ZnCoO2 (Pmmm)

ZnCoO2 was derived from MgNiO2 (P4/mmm) by replacing Mg by Zn, then replacing Ni by Co.

PBEsol: plane-wave DFT (our DFT code), gave the structure
HSE06: hybrid DFT (VASP), at the PBEsol geometry
LDA+U: plane-wave DFT (VASP; U = 3 eV on Cr d, U = 5.3 eV on Fe d, U = 4 eV on Co d, U = 6.4 eV on Ni d, U = 7.5 eV on Zn d), at the PBEsol geometry

Computing times, on virtual CPUs of a shared AMD EPYC server
Method | k-points | One run
PBEsol (our DFT code) | 12×7×7 | 61 s on 1 CPU
LDA+U (VASP) | 12×7×7 | not given
r2SCAN (VASP) | 12×7×7 | not given
HSE06 (VASP) | 7×4×4 | not given
PBEsol+DMFT (w2dynamics) | 18×18×12 | not given
One run is the wall time to compute the 8-atom cell from scratch, at fixed geometry with those k-points, plus any analysis of its bands, orbitals and charges, which differs between methods. DMFT's k-points and times are for primitive cells, which can have fewer atoms, and one run covers its bands and all the iterations of its loop.

Bulk ZnCoO2 was computed with one antiparallel order, which can lower its symmetry. At its relaxed geometry under PBEsol, the parallel order ends about 160 meV per magnetic atom higher, and no other order was tried.

Property | Method and value
Band gap (eV) | PBEsol gives 0.00, HSE06 gives 2.73, LDA+U gives 1.63
Formation energy (eV/atom) | PBEsol gives −0.939
Volume per atom (Å³) | PBEsol gives 9.36
Bulk modulus (GPa) | PBEsol gives 198
Harmonic-mean hole mass (m_e) | LDA+U gives 1.45
Shear modulus (GPa) | PBEsol gives 62

It has no band gap in PBEsol. The hybrid HSE06 in our DFT code has no result, as its electronic state failed the program's own checks. Dynamical mean-field theory (PBEsol+DMFT in w2dynamics; U = 8.1 eV and J = 0.88 eV on Co d; a static U of 8 eV on O p) describes the paramagnet at 600 K. Such results depend on U and J, and a gap is typically 0.6 eV off. The paramagnet is an insulator, whose gap is set by a wide band with few states. It has a gap of about 2.3 eV and unscreened d moments of up to 2.9 μB.

A sample of this composition has been made, with a cell that fits Fm-3m (Baranov et al., 2011).

At 0 K, PBEsol finds no imaginary vibration at the zone centre. The machine-learned potential PET-OMat-S relaxes the crystal into a higher symmetry, or very nearly so.

{"space_group": "Pmmm (No. 47)", "abc_angstrom": [2.886, 3.024, 4.291], "angles": [90, 90, 90], "sites": [["O", "1c", 0, 0, 0.5], ["O", "1f", 0.5, 0.5, 0], ["Zn", "1a", 0, 0, 0], ["Co", "1h", 0.5, 0.5, 0.5]]}